Relaxed structures: Fe2PdMn

Biaxial strain was applied to Fe2PdMn in the (0001) plane. Positive strain is tensile. The atoms and the rest of the lattice relaxed, so that the only stress is the imposed one.

Fe2PdMn (P3m1), spin-polarized, not the ground state, relaxed in PBEsol (Quantum ESPRESSO) (doubtful):
{"group": "P3m1", "cell": {"a": 2.561, "c": 8.134}, "sites": [["Fe", "1b", "1/3", "2/3", 0.6415], ["Fe", "1c", "2/3", "1/3", 0.8819], ["Mn", "1b", "1/3", "2/3", 0.105], ["Pd", "1c", "2/3", "1/3", 0.3716]]}

Fe2PdMn (P3m1), -1% biaxial strain in the (0001) plane, spin-polarized, not the ground state, relaxed in PBEsol (Quantum ESPRESSO) (doubtful):
{"group": "P3m1", "cell": {"a": 2.535, "c": 8.176}, "sites": [["Fe", "1b", "1/3", "2/3", 0.6419], ["Fe", "1c", "2/3", "1/3", 0.8815], ["Mn", "1b", "1/3", "2/3", 0.1048], ["Pd", "1c", "2/3", "1/3", 0.3718]]}

Fe2PdMn (P3m1), -1% biaxial strain in the (0001) plane, spin-polarized, not the ground state, relaxed in rVV10 (VASP) (doubtful):
{"group": "P3m1", "cell": {"a": 2.586, "c": 8.348}, "sites": [["Fe", "1b", "1/3", "2/3", 0.6421], ["Fe", "1c", "2/3", "1/3", 0.8822], ["Mn", "1b", "1/3", "2/3", 0.1042], ["Pd", "1c", "2/3", "1/3", 0.3715]]}

Fe2PdMn (P3m1), +1% biaxial strain in the (0001) plane, spin-polarized, not the ground state, relaxed in PBEsol (Quantum ESPRESSO) (doubtful):
{"group": "P3m1", "cell": {"a": 2.586, "c": 8.089}, "sites": [["Fe", "1b", "1/3", "2/3", 0.6414], ["Fe", "1c", "2/3", "1/3", 0.8819], ["Mn", "1b", "1/3", "2/3", 0.105], ["Pd", "1c", "2/3", "1/3", 0.3717]]}

Fe2PdMn (P3m1), +1% biaxial strain in the (0001) plane, spin-polarized, not the ground state, relaxed in rVV10 (VASP) (doubtful):
{"group": "P3m1", "cell": {"a": 2.639, "c": 8.512}, "sites": [["Fe", "1b", "1/3", "2/3", 0.6343], ["Fe", "1c", "2/3", "1/3", 0.8847], ["Mn", "1b", "1/3", "2/3", 0.1102], ["Pd", "1c", "2/3", "1/3", 0.3708]]}

Fe2PdMn (P3m1), +2% biaxial strain in the (0001) plane, spin-polarized, not the ground state, relaxed in PBEsol (Quantum ESPRESSO) (doubtful):
{"group": "P3m1", "cell": {"a": 2.612, "c": 8.053}, "sites": [["Fe", "1b", "1/3", "2/3", 0.6412], ["Fe", "1c", "2/3", "1/3", 0.882], ["Mn", "1b", "1/3", "2/3", 0.1051], ["Pd", "1c", "2/3", "1/3", 0.3717]]}

Fe2PdMn (P3m1), +2% biaxial strain in the (0001) plane, spin-polarized, not the ground state, relaxed in rVV10 (VASP) (doubtful):
{"group": "P3m1", "cell": {"a": 2.665, "c": 8.475}, "sites": [["Fe", "1b", "1/3", "2/3", 0.634], ["Fe", "1c", "2/3", "1/3", 0.8845], ["Mn", "1b", "1/3", "2/3", 0.1104], ["Pd", "1c", "2/3", "1/3", 0.371]]}

Fe2PdMn (P3m1), +2% biaxial strain in the (0001) plane, other dimensions held, spin-polarized, not the ground state, relaxed in PBEsol (Quantum ESPRESSO) (doubtful):
{"group": "P3m1", "cell": {"a": 2.612, "c": 8.133}, "sites": [["Fe", "1b", "1/3", "2/3", 0.6399], ["Fe", "1c", "2/3", "1/3", 0.8849], ["Mn", "1b", "1/3", "2/3", 0.105], ["Pd", "1c", "2/3", "1/3", 0.3701]]}

Fe2PdMn (P3m1), +2% biaxial strain in the (0001) plane, other dimensions held, spin-polarized, not the ground state, relaxed in rVV10 (VASP) (doubtful):
{"group": "P3m1", "cell": {"a": 2.665, "c": 8.295}, "sites": [["Fe", "1b", "1/3", "2/3", 0.6351], ["Fe", "1c", "2/3", "1/3", 0.8845], ["Mn", "1b", "1/3", "2/3", 0.1095], ["Pd", "1c", "2/3", "1/3", 0.3709]]}
